Relaxed structures: ZrTiC2

The amount of P in ZrTiC2 was varied, by putting it in place of one C atom in cells of 28, 16 and 8 atoms. In each cell the atoms and the lattice relaxed.

P substituting for C in ZrTiC2 (R-3m), 7.14% P, relaxed in PBE (VASP):
{"group": "R3", "cell": {"a": 8.594, "c": 15.782}, "sites": [["C", "3a", 0, 0, 0.2445], ["C", "9b", 0.048, 0.2362, 0.4215], ["C", "9b", 0.0507, 0.2415, 0.9117], ["C", "9b", 0.1431, 0.7117, 0.7551], ["C", "9b", 0.1456, 0.7169, 0.2452], ["P", "3a", 0, 0, 0.761], ["Ti", "3a", 0, 0, 0.499], ["Ti", "9b", 0.0443, 0.2342, 0.1662], ["Ti", "9b", 0.1234, 0.7174, 0.5027], ["Zr", "3a", 0, 0, 0.9981], ["Zr", "9b", 0.0493, 0.2481, 0.6632], ["Zr", "9b", 0.1438, 0.7138, 0.0001]]}

P substituting for C in ZrTiC2 (R-3m), 12.5% P, relaxed in PBE (VASP):
{"group": "R3m", "cell": {"a": 6.548, "c": 15.892}, "sites": [["C", "3a", 0, 0, 0.7553], ["C", "9b", 0.1676, 0.3351, 0.5785], ["C", "9b", 0.1681, 0.3362, 0.0878], ["P", "3a", 0, 0, 0.2398], ["Ti", "3a", 0, 0, 0.4996], ["Ti", "9b", 0.0229, 0.5114, 0.498], ["Zr", "3a", 0, 0, 0.0026], ["Zr", "9b", 0.1708, 0.3415, 0.3366]]}

P substituting for C in ZrTiC2 (R-3m), 25% P, relaxed in PBE (VASP):
8
Lattice="-3.2836 0 0 1.6418 -2.8437 0 1.6418 -0.9479 11.0608" pbc="T T T"
C 0 -1.896 1.32
Ti -1.642 -0.948 2.396
P 1.642 -2.844 4.046
Zr 0 -1.896 5.916
C -1.642 -0.948 7.145
Ti 1.642 -2.844 8.424
C 0 -1.896 9.592
Zr -1.642 -0.948 10.934
